Relaxed structures: Ti3Rh2NiGaAl2

In Ti3Rh2NiGaAl2, every Rh atom was replaced by Cu, Ag or Au. Each began in the structure of Ti3Rh2NiGaAl2, and the atoms and the lattice relaxed within its symmetry.

Ti3Rh2NiGaAl2 (Amm2), relaxed in HSE12s:
{"group": "Amm2", "cell": {"a": 3.01, "b": 12.152, "c": 7.073}, "sites": [["Al", "4e", 0.5, 0.1298, 0.7404], ["Ga", "2b", 0.5, 0, 0.3416], ["Ni", "2a", 0, 0, 0.6065], ["Rh", "4e", 0.5, 0.169, 0.1052], ["Ti", "2a", 0, 0, 0.0061], ["Ti", "4d", 0, 0.1958, 0.4117]]}

Ti3Cu2NiGaAl2 (Amm2), relaxed in PBEsol:
{"group": "Amm2", "cell": {"a": 3.101, "b": 11.822, "c": 6.865}, "sites": [["Al", "4e", 0.5, 0.1321, 0.7443], ["Cu", "4e", 0.5, 0.1688, 0.1072], ["Ga", "2b", 0.5, 0, 0.3346], ["Ni", "2a", 0, 0, 0.6042], ["Ti", "2a", 0, 0, 0.0009], ["Ti", "4d", 0, 0.1923, 0.413]]}

Ti3Cu2NiGaAl2 (Amm2), relaxed in r2SCAN+rVV10:
{"group": "Amm2", "cell": {"a": 3.102, "b": 11.85, "c": 6.884}, "sites": [["Al", "4e", 0.5, 0.1317, 0.7439], ["Cu", "4e", 0.5, 0.1688, 0.1072], ["Ga", "2b", 0.5, 0, 0.3353], ["Ni", "2a", 0, 0, 0.6042], ["Ti", "2a", 0, 0, 0.0011], ["Ti", "4d", 0, 0.1927, 0.413]]}

Ti3Cu2NiGaAl2 (Amm2), relaxed in HSE06:
{"group": "Amm2", "cell": {"a": 3.077, "b": 11.965, "c": 6.944}, "sites": [["Al", "4e", 0.5, 0.1315, 0.7431], ["Cu", "4e", 0.5, 0.1686, 0.1069], ["Ga", "2b", 0.5, 0, 0.3361], ["Ni", "2a", 0, 0, 0.6056], ["Ti", "2a", 0, 0, 0.0001], ["Ti", "4d", 0, 0.1924, 0.4136]]}

Ti3Cu2NiGaAl2 (Amm2), relaxed in HSE12s:
{"group": "Amm2", "cell": {"a": 3.045, "b": 12.013, "c": 6.975}, "sites": [["Al", "4e", 0.5, 0.1311, 0.7427], ["Cu", "4e", 0.5, 0.1685, 0.107], ["Ga", "2b", 0.5, 0, 0.3367], ["Ni", "2a", 0, 0, 0.6055], ["Ti", "2a", 0, 0, 0.0003], ["Ti", "4d", 0, 0.1927, 0.4135]]}

Ti3Ag2NiGaAl2 (Amm2), relaxed in PBEsol:
{"group": "Amm2", "cell": {"a": 3.017, "b": 12.535, "c": 7.272}, "sites": [["Ag", "4e", 0.5, 0.17, 0.1066], ["Al", "4e", 0.5, 0.1309, 0.7442], ["Ga", "2b", 0.5, 0, 0.335], ["Ni", "2a", 0, 0, 0.604], ["Ti", "2a", 0, 0, 0.983], ["Ti", "4d", 0, 0.1807, 0.4226]]}

Ti3Ag2NiGaAl2 (Amm2), relaxed in r2SCAN+rVV10:
{"group": "Amm2", "cell": {"a": 3.021, "b": 12.579, "c": 7.295}, "sites": [["Ag", "4e", 0.5, 0.1698, 0.1066], ["Al", "4e", 0.5, 0.1308, 0.7438], ["Ga", "2b", 0.5, 0, 0.3358], ["Ni", "2a", 0, 0, 0.6043], ["Ti", "2a", 0, 0, 0.9828], ["Ti", "4d", 0, 0.1809, 0.4227]]}

Ti3Ag2NiGaAl2 (Amm2), relaxed in HSE06:
{"group": "Amm2", "cell": {"a": 2.998, "b": 12.703, "c": 7.349}, "sites": [["Ag", "4e", 0.5, 0.1695, 0.1063], ["Al", "4e", 0.5, 0.131, 0.743], ["Ga", "2b", 0.5, 0, 0.3359], ["Ni", "2a", 0, 0, 0.6064], ["Ti", "2a", 0, 0, 0.9799], ["Ti", "4d", 0, 0.1801, 0.4241]]}

Ti3Ag2NiGaAl2 (Amm2), relaxed in HSE12s:
{"group": "Amm2", "cell": {"a": 2.976, "b": 12.741, "c": 7.37}, "sites": [["Ag", "4e", 0.5, 0.1693, 0.1063], ["Al", "4e", 0.5, 0.1308, 0.7425], ["Ga", "2b", 0.5, 0, 0.3364], ["Ni", "2a", 0, 0, 0.6069], ["Ti", "2a", 0, 0, 0.9795], ["Ti", "4d", 0, 0.1801, 0.4243]]}

Ti3Au2NiGaAl2 (Amm2), unstable to distortion according to a learned potential, relaxed in PBEsol:
{"group": "Amm2", "cell": {"a": 3.125, "b": 12.331, "c": 7.155}, "sites": [["Al", "4e", 0.5, 0.1286, 0.7416], ["Au", "4e", 0.5, 0.17, 0.1061], ["Ga", "2b", 0.5, 0, 0.3422], ["Ni", "2a", 0, 0, 0.6052], ["Ti", "2a", 0, 0, 0.9861], ["Ti", "4d", 0, 0.1832, 0.42]]}

Ti3Au2NiGaAl2 (Amm2), unstable to distortion according to a learned potential, relaxed in r2SCAN+rVV10:
{"group": "Amm2", "cell": {"a": 3.134, "b": 12.355, "c": 7.167}, "sites": [["Al", "4e", 0.5, 0.1284, 0.7411], ["Au", "4e", 0.5, 0.1699, 0.1061], ["Ga", "2b", 0.5, 0, 0.3433], ["Ni", "2a", 0, 0, 0.6055], ["Ti", "2a", 0, 0, 0.9856], ["Ti", "4d", 0, 0.1833, 0.4201]]}

Ti3Au2NiGaAl2 (Amm2), unstable to distortion according to a learned potential, relaxed in HSE06:
{"group": "Amm2", "cell": {"a": 3.056, "b": 12.545, "c": 7.259}, "sites": [["Al", "4e", 0.5, 0.1302, 0.7419], ["Au", "4e", 0.5, 0.1695, 0.1058], ["Ga", "2b", 0.5, 0, 0.3401], ["Ni", "2a", 0, 0, 0.6074], ["Ti", "2a", 0, 0, 0.9827], ["Ti", "4d", 0, 0.1821, 0.4217]]}

Ti3Au2NiGaAl2 (Amm2), unstable to distortion according to a learned potential, relaxed in HSE12s:
{"group": "Amm2", "cell": {"a": 3.019, "b": 12.601, "c": 7.289}, "sites": [["Al", "4e", 0.5, 0.1303, 0.7416], ["Au", "4e", 0.5, 0.1693, 0.1058], ["Ga", "2b", 0.5, 0, 0.34], ["Ni", "2a", 0, 0, 0.6079], ["Ti", "2a", 0, 0, 0.9819], ["Ti", "4d", 0, 0.1819, 0.4221]]}

Ti3Au2NiGaAl2 (Amm2), held on the lattice of Ti3Rh2NiGaAl2, relaxed in r2SCAN:
{"group": "Amm2", "cell": {"a": 3.02, "b": 12.21, "c": 7.106}, "sites": [["Al", "4e", 0.5, 0.1295, 0.7429], ["Au", "4e", 0.5, 0.1702, 0.1063], ["Ga", "2b", 0.5, 0, 0.3395], ["Ni", "2a", 0, 0, 0.605], ["Ti", "2a", 0, 0, 0.9844], ["Ti", "4d", 0, 0.1825, 0.4208]]}

Ti3Au2NiGaAl2 (Amm2), held on the lattice of Ti3Rh2NiGaAl2, relaxed in PBEsol:
{"group": "Amm2", "cell": {"a": 2.992, "b": 12.185, "c": 7.08}, "sites": [["Al", "4e", 0.5, 0.1301, 0.7437], ["Au", "4e", 0.5, 0.1703, 0.1063], ["Ga", "2b", 0.5, 0, 0.3377], ["Ni", "2a", 0, 0, 0.6047], ["Ti", "2a", 0, 0, 0.9849], ["Ti", "4d", 0, 0.1822, 0.4209]]}

Ti3Au2NiGaAl2 (Amm2), held on the lattice of Ti3Rh2NiGaAl2, relaxed in r2SCAN+rVV10:
{"group": "Amm2", "cell": {"a": 3.009, "b": 12.186, "c": 7.09}, "sites": [["Al", "4e", 0.5, 0.1297, 0.7431], ["Au", "4e", 0.5, 0.1701, 0.1063], ["Ga", "2b", 0.5, 0, 0.339], ["Ni", "2a", 0, 0, 0.6049], ["Ti", "2a", 0, 0, 0.9846], ["Ti", "4d", 0, 0.1825, 0.4208]]}

Ti3Au2NiGaAl2 (Amm2), held on the lattice of Ti3Rh2NiGaAl2, relaxed in HSE06:
{"group": "Amm2", "cell": {"a": 3.016, "b": 12.178, "c": 7.086}, "sites": [["Al", "4e", 0.5, 0.13, 0.7422], ["Au", "4e", 0.5, 0.1696, 0.1063], ["Ga", "2b", 0.5, 0, 0.3397], ["Ni", "2a", 0, 0, 0.6066], ["Ti", "2a", 0, 0, 0.9832], ["Ti", "4d", 0, 0.1829, 0.4212]]}

Ti3Au2NiGaAl2 (Amm2), held on the lattice of Ti3Rh2NiGaAl2, relaxed in HSE12s:
{"group": "Amm2", "cell": {"a": 3.012, "b": 12.148, "c": 7.072}, "sites": [["Al", "4e", 0.5, 0.1295, 0.7414], ["Au", "4e", 0.5, 0.1694, 0.1063], ["Ga", "2b", 0.5, 0, 0.341], ["Ni", "2a", 0, 0, 0.607], ["Ti", "2a", 0, 0, 0.9834], ["Ti", "4d", 0, 0.1833, 0.421]]}
